Relaxed structures: Hf2Si

In Hf2Si, one Si atom in 8 was replaced by Al, As or Sn. All runs used one cell of 24 atoms, in which the atoms and the lattice relaxed.

Al substituting for Si in Hf2Si (I4/mcm), 1 in 8, relaxed in r2SCAN:
{"group": "I422", "cell": {"a": 9.314, "c": 10.366}, "sites": [["Al", "2b", 0, 0, 0.5], ["Hf", "16k", 0.0928, 0.2498, 0.8753], ["Hf", "16k", 0.0951, 0.2525, 0.3739], ["Si", "2a", 0, 0, 0], ["Si", "4c", 0, 0.5, 0], ["Si", "4d", 0, 0.5, 0.25], ["Si", "4e", 0, 0, 0.2509]]}

Al substituting for Si in Hf2Si (I4/mcm), 1 in 8, relaxed in PBEsol:
{"group": "I422", "cell": {"a": 9.244, "c": 10.315}, "sites": [["Al", "2b", 0, 0, 0.5], ["Hf", "16k", 0.0926, 0.2499, 0.8752], ["Hf", "16k", 0.095, 0.2526, 0.3738], ["Si", "2a", 0, 0, 0], ["Si", "4c", 0, 0.5, 0], ["Si", "4d", 0, 0.5, 0.25], ["Si", "4e", 0, 0, 0.2508]]}

Al substituting for Si in Hf2Si (I4/mcm), 1 in 8, relaxed in HSE06:
{"group": "I422", "cell": {"a": 9.35, "c": 10.373}, "sites": [["Al", "2b", 0, 0, 0.5], ["Hf", "16k", 0.0931, 0.2497, 0.8752], ["Hf", "16k", 0.0955, 0.2525, 0.3739], ["Si", "2a", 0, 0, 0], ["Si", "4c", 0, 0.5, 0], ["Si", "4d", 0, 0.5, 0.25], ["Si", "4e", 0, 0, 0.2509]]}

As substituting for Si in Hf2Si (I4/mcm), 1 in 8, relaxed in r2SCAN:
{"group": "I422", "cell": {"a": 9.262, "c": 10.386}, "sites": [["As", "2b", 0, 0, 0.5], ["Hf", "16k", 0.0927, 0.2508, 0.3731], ["Hf", "16k", 0.0939, 0.2507, 0.8747], ["Si", "2a", 0, 0, 0], ["Si", "4c", 0, 0.5, 0], ["Si", "4d", 0, 0.5, 0.25], ["Si", "4e", 0, 0, 0.2433]]}

As substituting for Si in Hf2Si (I4/mcm), 1 in 8, relaxed in PBEsol:
{"group": "I422", "cell": {"a": 9.193, "c": 10.334}, "sites": [["As", "2b", 0, 0, 0.5], ["Hf", "16k", 0.0926, 0.2506, 0.3732], ["Hf", "16k", 0.0937, 0.2506, 0.8747], ["Si", "2a", 0, 0, 0], ["Si", "4c", 0, 0.5, 0], ["Si", "4d", 0, 0.5, 0.25], ["Si", "4e", 0, 0, 0.2438]]}

As substituting for Si in Hf2Si (I4/mcm), 1 in 8, relaxed in HSE06:
{"group": "I422", "cell": {"a": 9.294, "c": 10.391}, "sites": [["As", "2b", 0, 0, 0.5], ["Hf", "16k", 0.093, 0.2507, 0.373], ["Hf", "16k", 0.0941, 0.2506, 0.8745], ["Si", "2a", 0, 0, 0], ["Si", "4c", 0, 0.5, 0], ["Si", "4d", 0, 0.5, 0.25], ["Si", "4e", 0, 0, 0.2438]]}

Sn substituting for Si in Hf2Si (I4/mcm), 1 in 8, relaxed in r2SCAN:
{"group": "I422", "cell": {"a": 9.336, "c": 10.45}, "sites": [["Hf", "16k", 0.093, 0.2507, 0.8749], ["Hf", "16k", 0.0955, 0.2557, 0.3704], ["Si", "2a", 0, 0, 0], ["Si", "4c", 0, 0.5, 0], ["Si", "4d", 0, 0.5, 0.25], ["Si", "4e", 0, 0, 0.2429], ["Sn", "2b", 0, 0, 0.5]]}

Sn substituting for Si in Hf2Si (I4/mcm), 1 in 8, relaxed in PBEsol:
{"group": "I422", "cell": {"a": 9.266, "c": 10.398}, "sites": [["Hf", "16k", 0.0928, 0.2508, 0.8749], ["Hf", "16k", 0.0954, 0.2557, 0.3703], ["Si", "2a", 0, 0, 0], ["Si", "4c", 0, 0.5, 0], ["Si", "4d", 0, 0.5, 0.25], ["Si", "4e", 0, 0, 0.2431], ["Sn", "2b", 0, 0, 0.5]]}

Sn substituting for Si in Hf2Si (I4/mcm), 1 in 8, relaxed in HSE06:
{"group": "I422", "cell": {"a": 9.369, "c": 10.455}, "sites": [["Hf", "16k", 0.0933, 0.2506, 0.8745], ["Hf", "16k", 0.0957, 0.2554, 0.3703], ["Si", "2a", 0, 0, 0], ["Si", "4c", 0, 0.5, 0], ["Si", "4d", 0, 0.5, 0.25], ["Si", "4e", 0, 0, 0.2432], ["Sn", "2b", 0, 0, 0.5]]}
